C10H8BF2N2 (P-1)

This crystal was modelled from C10H8BCl2N2 (P-1) by replacing Cl by F.

We optimised the atoms and lattice with plane-wave rVV10 in the DFT code, keeping the symmetry. For comparison we relaxed it with the machine-learned potential PET-MAD-S 1.6+D3(BJ).

Computing times, on virtual CPUs of a shared AMD EPYC server
Method | k-points | One run
rVV10 | 3×3×3 | 62 s on 1 CPU
r2SCAN+D3(BJ) | 3×3×3 | 47 s on 1 CPU
PET-MAD-S 1.6+D3(BJ) | n/a | under 1 s on 1 CPU
One run is the wall time to compute the 46-atom cell from scratch, at fixed geometry with those k-points, plus any analysis of its bands, orbitals and charges, which differs between methods.

An atom moved by 0.8 Å as the cell relaxed, so its bonds may not be those that it was built with. The cell's proportions changed by 31% as it relaxed. The formation energy's elemental references include diamond-cubic C.

data_C10H8BF2N2
_symmetry_space_group_name_H-M 'P-1'
_symmetry_Int_Tables_number 2
_cell_length_a 6.728
_cell_length_b 8.237
_cell_length_c 8.255
_cell_angle_alpha 100.21
_cell_angle_beta 99.51
_cell_angle_gamma 98.48
loop_
_atom_site_label
_atom_site_fract_x
_atom_site_fract_y
_atom_site_fract_z
H1 0.1579 0.0276 0.4327
H2 0.1102 0.0015 0.1235
H3 0.1356 0.2651 0.0038
H4 0.2073 0.5459 0.2027
H5 0.7024 0.206 0.5515
H6 0.632 0.0039 0.2725
H7 0.6122 0.12 0.0071
H8 0.664 0.4289 0.0292
B1 0.2485 0.3241 0.6768
C1 0.1709 0.1372 0.3759
C2 0.144 0.1253 0.205
C3 0.1578 0.2733 0.1388
C4 0.1989 0.4295 0.2485
C5 0.228 0.4375 0.421
C6 0.2712 0.5778 0.5597
C7 0.6968 0.2501 0.4344
C8 0.6569 0.1387 0.2794
C9 0.6457 0.2028 0.1302
C10 0.6754 0.3735 0.1399
N1 0.2145 0.2896 0.4827
N2 0.7187 0.4819 0.2913
F1 0.076 0.2511 0.7349
F2 0.4233 0.2664 0.7521

At 0 K, rVV10 finds no imaginary vibration at the zone centre, though r2SCAN+D3(BJ) in a DFT program finds almost no stiffness against one strain.

Property | Method and value
Formation energy (eV/atom) | rVV10 gives −0.434, PET-MAD-S 1.6+D3(BJ) gives −0.430
Volume per atom (Å³) | rVV10 gives 9.49, PET-MAD-S 1.6+D3(BJ) gives 9.95
Bulk modulus (GPa) | rVV10 gives 15, PET-MAD-S 1.6+D3(BJ) gives 10
Shear modulus (GPa) | rVV10 gives 4, PET-MAD-S 1.6+D3(BJ) gives 4

It has no band gap in rVV10.